Relaxed structures: AlBN2

In AlBN2, every Al atom was replaced by Sc, In or Sb. Each began in the structure of AlBN2, and the atoms and the lattice relaxed within its symmetry.

AlBN2 (Pmmn), unstable to distortion according to a learned potential, relaxed in rev-vdW-DF2 (VASP):
{"group": "Pmmn", "origin": 2, "cell": {"a": 2.768, "b": 5.426, "c": 5.052}, "sites": [["Al", "2b", 0.25, 0.75, 0.105], ["B", "2a", 0.25, 0.25, 0.4012], ["N", "2a", 0.25, 0.25, 0.113], ["N", "2b", 0.25, 0.75, 0.4632]]}

SbBN2 (Pmmn), held on the lattice of AlBN2, relaxed in rev-vdW-DF2 (VASP):
{"group": "Pmmn", "origin": 2, "cell": {"a": 2.768, "b": 5.425, "c": 5.052}, "sites": [["B", "2a", 0.25, 0.25, 0.5717], ["N", "2a", 0.25, 0.25, 0.308], ["N", "2b", 0.25, 0.75, 0.3354], ["Sb", "2b", 0.25, 0.75, 0.9512]]}
